Relaxed structures: Ga6AlAsSb6

One point defect at a time was put into Ga6AlAsSb6: Al-on-Sb antisite (site 2 of 3); Al-on-Sb antisite (site 3 of 3); Al interstitial. The perfect cell has 28 atoms. Its lattice was held, and the atoms relaxed.

A neutral Al-on-Sb antisite (site 2 of 3) in Ga6AlAsSb6 (Imm2), 28-atom cell, relaxed in r2SCAN:
28
Lattice="4.2967 0 6.0645 4.2967 0 -6.0645 2.1483 15.0154 -3.0322" pbc="T T T"
Al 4.291 0.02 -5.868
Sb 6.445 8.558 -4.558
Sb 6.444 4.207 -4.548
Sb 6.443 12.95 -4.534
Ga 6.446 10.745 -3.076
Ga 6.445 2.008 -3.02
Ga 6.445 6.383 -3.028
Sb 4.266 2.088 -1.497
Sb 4.269 6.43 -1.529
Sb 8.623 6.422 -1.532
Sb 4.298 10.81 -1.517
Sb 8.592 10.789 -1.519
As 8.593 15 -1.481
Ga 4.364 4.27 -0.004
Ga 8.526 4.268 -0.004
Ga 4.303 8.616 -0.033
Ga 8.587 8.602 -0.034
Ga 4.296 13.028 -0.032
Ga 8.594 13 -0.035
Al 4.302 0.012 0.195
As 2.148 0.016 1.54
Al 6.443 4.196 1.541
Sb 6.446 8.571 1.537
Sb 6.447 12.967 1.528
Ga 6.445 2.095 2.875
Ga 6.448 6.287 2.884
Ga 6.444 10.77 2.988
Sb 4.326 2.091 4.567

A neutral Al-on-Sb antisite (site 2 of 3) in Ga6AlAsSb6 (Imm2), 28-atom cell, relaxed in PBEsol:
28
Lattice="4.2836 0 6.038 4.2836 0 -6.038 2.1418 14.9784 -3.019" pbc="T T T"
Al 4.277 0.026 -5.841
Sb 6.425 4.192 -4.534
Sb 6.425 8.53 -4.536
Sb 6.424 12.918 -4.514
Ga 6.426 10.715 -3.067
Ga 6.425 2.007 -3.003
Ga 6.425 6.358 -3.012
Sb 4.248 2.089 -1.492
Sb 4.25 6.416 -1.524
Sb 8.602 6.406 -1.526
Sb 4.285 10.787 -1.509
Sb 8.566 10.762 -1.51
As 8.566 14.963 -1.471
Ga 4.355 4.263 0.002
Ga 8.498 4.261 0.002
Ga 4.293 8.597 -0.034
Ga 8.559 8.58 -0.035
Ga 4.283 13 -0.034
Ga 8.568 12.965 -0.035
Al 4.289 0.016 0.195
As 2.141 0.022 1.533
Al 6.425 4.178 1.522
Sb 6.426 8.546 1.536
Sb 6.427 12.938 1.522
Ga 6.426 2.088 2.864
Ga 6.428 6.262 2.869
Ga 6.425 10.745 2.971
Sb 4.318 2.092 4.545

A neutral Al-on-Sb antisite (site 3 of 3) in Ga6AlAsSb6 (Imm2), 28-atom cell, relaxed in r2SCAN:
28
Lattice="4.2967 0 6.0645 4.2967 0 -6.0645 2.1483 15.0154 -3.0322" pbc="T T T"
Al 4.309 0.067 -5.911
Sb 6.413 4.198 -4.561
Sb 6.445 8.574 -4.555
Sb 6.447 12.965 -4.549
Ga 6.453 6.378 -3.064
Ga 6.445 10.765 -3.083
Ga 6.557 1.998 -3.038
Sb 4.3 2.076 -1.523
Sb 4.295 6.425 -1.529
Sb 8.585 6.446 -1.491
Sb 4.301 10.808 -1.519
Sb 8.591 10.828 -1.521
Ga 8.588 4.161 -0.142
Ga 4.293 4.252 -0.007
Ga 4.297 8.611 -0.042
Ga 8.589 8.642 -0.037
Ga 4.313 13.025 -0.032
Ga 8.583 13.037 -0.034
Al 4.3 0.016 0.199
As 2.155 0.005 1.533
As 6.449 0.016 1.528
Sb 6.464 4.196 1.511
Sb 6.441 8.561 1.515
Sb 6.449 12.954 1.55
Ga 6.344 1.992 3.032
Ga 6.429 6.369 3.012
Ga 6.446 10.744 2.991
Al 4.291 2.077 4.607

A neutral Al-on-Sb antisite (site 3 of 3) in Ga6AlAsSb6 (Imm2), 28-atom cell, relaxed in PBEsol:
28
Lattice="4.2836 0 6.038 4.2836 0 -6.038 2.1418 14.9784 -3.019" pbc="T T T"
Al 4.294 0.073 -5.88
Sb 6.389 4.183 -4.543
Sb 6.426 8.549 -4.533
Sb 6.427 12.934 -4.53
Ga 6.435 6.357 -3.05
Ga 6.426 10.739 -3.071
Ga 6.539 1.991 -3.025
Sb 4.287 2.073 -1.526
Sb 4.283 6.408 -1.522
Sb 8.559 6.434 -1.482
Sb 4.288 10.784 -1.51
Sb 8.565 10.807 -1.514
Ga 8.564 4.153 -0.146
Ga 4.28 4.239 -0.005
Ga 4.285 8.591 -0.042
Ga 8.564 8.628 -0.036
Ga 4.302 12.993 -0.029
Ga 8.553 13.008 -0.03
Al 4.286 0.02 0.197
As 2.145 0.004 1.525
As 6.429 0.017 1.521
Sb 6.451 4.18 1.501
Sb 6.422 8.535 1.511
Sb 6.428 12.923 1.549
Ga 6.321 1.989 3.02
Ga 6.409 6.348 2.999
Ga 6.427 10.715 2.979
Al 4.278 2.067 4.579

A neutral Al interstitial in Ga6AlAsSb6 (Imm2), 28-atom cell, relaxed in r2SCAN:
29
Lattice="4.2967 0 6.0645 4.2967 0 -6.0645 2.1483 15.0154 -3.0322" pbc="T T T"
Al 6.389 14.983 -8.835
Sb 6.377 8.591 -4.511
Sb 6.369 12.941 -4.499
Sb 6.368 4.204 -4.448
Ga 6.369 1.966 -3.015
Ga 6.371 6.424 -3.014
Ga 6.371 10.759 -3.015
Al 6.359 14.959 -2.773
Al 2.066 4.21 -1.531
Sb 4.235 6.481 -1.465
Sb 8.504 6.465 -1.467
Sb 4.218 10.839 -1.496
Sb 8.528 10.8 -1.504
As 8.522 14.915 -1.499
As 4.225 15.001 -1.451
Sb 4.247 2.009 -1.429
Ga 4.206 8.687 0.013
Ga 8.547 8.661 0.019
Ga 4.22 13.015 0.027
Ga 8.526 12.963 0.022
Ga 4.255 4.262 0.06
Ga 8.474 4.265 0.077
Sb 6.374 8.688 1.492
Sb 6.359 4.206 1.642
Sb 6.375 12.983 1.552
Ga 6.37 1.841 3.04
Ga 6.371 6.554 3.014
Ga 6.375 10.815 3.037
Sb 4.194 2.029 4.634

A neutral Al interstitial in Ga6AlAsSb6 (Imm2), 28-atom cell, relaxed in PBEsol:
29
Lattice="4.2836 0 6.038 4.2836 0 -6.038 2.1418 14.9784 -3.019" pbc="T T T"
Al 6.373 14.955 -8.801
Sb 6.357 8.562 -4.486
Sb 6.349 12.91 -4.486
Sb 6.35 4.189 -4.436
Ga 6.349 1.963 -2.999
Ga 6.35 6.397 -2.997
Ga 6.35 10.732 -3.007
Al 6.336 14.925 -2.765
Al 2.062 4.211 -1.485
Sb 8.485 6.436 -1.46
Sb 4.214 6.452 -1.456
Sb 4.203 10.812 -1.496
Sb 8.504 10.766 -1.508
As 8.497 14.862 -1.51
Sb 4.228 2.017 -1.422
As 4.212 14.966 -1.444
Ga 8.53 8.633 0.01
Ga 4.185 8.661 0.005
Ga 8.501 12.921 0.013
Ga 4.206 12.982 0.022
Ga 4.271 4.25 0.083
Ga 8.422 4.256 0.1
Sb 6.356 8.686 1.465
Sb 6.357 12.965 1.533
Sb 6.341 4.189 1.685
Ga 6.349 1.809 3.026
Ga 6.351 6.563 2.99
Ga 6.357 10.803 3.012
Sb 4.185 2.041 4.614
